Relaxed structures: ZnTe

Biaxial strain was applied to ZnTe in the (0001) plane. Positive strain is tensile. The atoms and the rest of the lattice relaxed, so that the only stress is the imposed one.

ZnTe (P63mc), -1.5% biaxial strain in the (0001) plane, relaxed in PBEsol (VASP):
{"group": "P6_3mc", "cell": {"a": 4.217, "c": 7.105}, "sites": [["Te", "2b", "1/3", "2/3", 0.3722], ["Zn", "2b", "1/3", "2/3", 0.0028]]}

ZnTe (P63mc), +1.5% biaxial strain in the (0001) plane, relaxed in PBEsol (VASP):
{"group": "P6_3mc", "cell": {"a": 4.345, "c": 6.989}, "sites": [["Te", "2b", "1/3", "2/3", 0.3762], ["Zn", "2b", "1/3", "2/3", 0.9988]]}

ZnTe (P63mc), +3% biaxial strain in the (0001) plane, relaxed in PBEsol (VASP):
{"group": "P6_3mc", "cell": {"a": 4.409, "c": 6.935}, "sites": [["Te", "2b", "1/3", "2/3", 0.378], ["Zn", "2b", "1/3", "2/3", 0.997]]}

ZnTe (P63mc), +3% biaxial strain in the (0001) plane, other dimensions held, relaxed in PBEsol (VASP):
{"group": "P6_3mc", "cell": {"a": 4.409, "c": 7.045}, "sites": [["Te", "2b", "1/3", "2/3", 0.3766], ["Zn", "2b", "1/3", "2/3", 0.9984]]}
